Relaxed structures: TiNbMoSi6

In TiNbMoSi6, every Nb atom was replaced by V, Zr, Hf or Ta. Each began in the structure of TiNbMoSi6, and the atoms and the lattice relaxed within its symmetry.

TiNbMoSi6 (P2), relaxed in WC (SIESTA):
{"group": "P2", "cell": {"a": 4.703, "b": 6.515, "c": 4.71, "beta": 119.78}, "sites": [["Mo", "1c", 0.5, 0.1678, 0], ["Nb", "1d", 0.5, 0.8315, 0.5], ["Si", "2e", 0.1622, 0.8337, 0.8389], ["Si", "2e", 0.1624, 0.169, 0.3277], ["Si", "2e", 0.3128, 0.497, 0.1554], ["Ti", "1b", 0, 0.5013, 0.5]]}

TiVMoSi6 (P2), relaxed in r2SCAN (VASP):
{"group": "P2", "cell": {"a": 4.624, "b": 6.414, "c": 4.641, "beta": 119.78}, "sites": [["Mo", "1b", 0, 0.1685, 0.5], ["Si", "2e", 0.1601, 0.8333, 0.3215], ["Si", "2e", 0.1616, 0.5033, 0.847], ["Si", "2e", 0.3287, 0.1632, 0.1601], ["Ti", "1d", 0.5, 0.5001, 0.5], ["V", "1c", 0.5, 0.8319, 0]]}

TiVMoSi6 (P2), relaxed in PBEsol (VASP):
{"group": "P2", "cell": {"a": 4.61, "b": 6.405, "c": 4.626, "beta": 119.81}, "sites": [["Mo", "1b", 0, 0.1682, 0.5], ["Si", "2e", 0.1618, 0.8331, 0.3231], ["Si", "2e", 0.1626, 0.5033, 0.8457], ["Si", "2e", 0.3297, 0.1635, 0.1612], ["Ti", "1d", 0.5, 0.4999, 0.5], ["V", "1c", 0.5, 0.8322, 0]]}

TiVMoSi6 (P2), relaxed in WC (SIESTA):
{"group": "P2", "cell": {"a": 4.622, "b": 6.429, "c": 4.635, "beta": 119.8}, "sites": [["Mo", "1b", 0, 0.1681, 0.5], ["Si", "2e", 0.1619, 0.833, 0.3232], ["Si", "2e", 0.1624, 0.5032, 0.8454], ["Si", "2e", 0.3298, 0.1636, 0.1614], ["Ti", "1d", 0.5, 0.4999, 0.5], ["V", "1c", 0.5, 0.8323, 0]]}

TiZrMoSi6 (P2), relaxed in r2SCAN (VASP):
{"group": "P2", "cell": {"a": 4.77, "b": 6.594, "c": 4.786, "beta": 119.24}, "sites": [["Mo", "1c", 0.5, 0.1663, 0], ["Si", "2e", 0.1565, 0.8351, 0.8426], ["Si", "2e", 0.1579, 0.1727, 0.3286], ["Si", "2e", 0.311, 0.4921, 0.1504], ["Ti", "1b", 0, 0.5017, 0.5], ["Zr", "1d", 0.5, 0.8322, 0.5]]}

TiZrMoSi6 (P2), relaxed in WC (SIESTA):
{"group": "P2", "cell": {"a": 4.76, "b": 6.598, "c": 4.77, "beta": 119.4}, "sites": [["Mo", "1c", 0.5, 0.1664, 0], ["Si", "2e", 0.1576, 0.8345, 0.841], ["Si", "2e", 0.1595, 0.1724, 0.3303], ["Si", "2e", 0.3144, 0.4929, 0.1533], ["Ti", "1b", 0, 0.5016, 0.5], ["Zr", "1d", 0.5, 0.8324, 0.5]]}

TiHfMoSi6 (P2), relaxed in WC (SIESTA):
{"group": "P2", "cell": {"a": 4.744, "b": 6.579, "c": 4.756, "beta": 119.49}, "sites": [["Hf", "1d", 0.5, 0.8325, 0.5], ["Mo", "1c", 0.5, 0.1657, 0], ["Si", "2e", 0.1573, 0.8342, 0.8407], ["Si", "2e", 0.1599, 0.1719, 0.3305], ["Si", "2e", 0.3152, 0.4938, 0.1543], ["Ti", "1b", 0, 0.502, 0.5]]}

TiTaMoSi6 (P2), relaxed in WC (SIESTA):
{"group": "P2", "cell": {"a": 4.698, "b": 6.51, "c": 4.708, "beta": 119.78}, "sites": [["Mo", "1c", 0.5, 0.167, 0], ["Si", "2e", 0.1616, 0.1693, 0.3276], ["Si", "2e", 0.1617, 0.8336, 0.8388], ["Si", "2e", 0.313, 0.4968, 0.155], ["Ta", "1d", 0.5, 0.8314, 0.5], ["Ti", "1b", 0, 0.5023, 0.5]]}
